Computed properties of Sc6Rh5Ge (Immm)

The starting structure is a calculated one from the Alexandria database (agm006065945).

How was it computed?
r2SCAN: meta-GGA DFT (our DFT code), gave the structure
HSE06: hybrid DFT (our DFT code), at the r2SCAN geometry
PBEsol: plane-wave DFT (our DFT code), relaxed for itself

Computing times, on virtual CPUs of a shared AMD EPYC server
Method | k-points | One run
r2SCAN (our DFT code) | 8×8×8 | 1.8 min on 2 CPUs
r2SCAN (VASP) | 8×8×8 | not given
PBEsol (our DFT code) | 8×8×8 | 2.1 min on 1 CPU
r2SCAN+rVV10 (our DFT code) | 8×8×8 | 57 s on 2 CPUs
HSE06 (our DFT code) | 8×8×8 | 3 min on 16 CPUs
HSE03 (our DFT code) | 8×8×8 | 1.8 min on 16 CPUs
One run is the wall time to compute the 12-atom cell from scratch, at fixed geometry with those k-points, plus any analysis of its bands, orbitals and charges, which differs between methods.

HSE06 tends to make a metal's bands too wide and its moments too large, so a GGA is often nearer to measurement. The density of states is a broadened average over interpolated bands, and can be 20% or more from the value at the Fermi level itself.

Where are the atoms?
The crystal is orthorhombic (Immm). Its primitive cell in POSCAR format:
Sc6Rh5Ge
1.0
-4.5603 0 0
0 6.4709 0
2.2801 -3.2354 -6.8884
Sc Ge Rh
6 1 5
Direct
0 0.2436 0
0 0.7564 0
0.6688 0.9214 0.3375
0.3312 0.0786 0.6625
0.6688 0.4161 0.3375
0.3312 0.5839 0.6625
0.5 0.5 0
0.5 0 0
0.8332 0.8332 0.6665
0.1668 0.1668 0.3335
0.1678 0.6678 0.3356
0.8322 0.3322 0.6644

What is known of its stability?
At 0 K, PBEsol finds no imaginary vibration at the zone centre.

What does the calculation predict?
Formation energy (eV/atom): r2SCAN gives −1.000, PBEsol gives −0.928
Volume per atom (Å³): r2SCAN gives 16.94, PBEsol gives 16.54
Bulk modulus (GPa): PBEsol gives 141
Density of states within 0.4 eV of E_F (states/eV per atom): r2SCAN gives 0.45, HSE06 gives 0.34, PBEsol gives 0.49
Shear modulus (GPa): PBEsol gives 51
Debye temperature from elasticity (K): PBEsol gives 350

It has no band gap in r2SCAN, and the states at the Fermi level are mainly Rh d and Sc d. It has none in HSE06 or HSE03 either.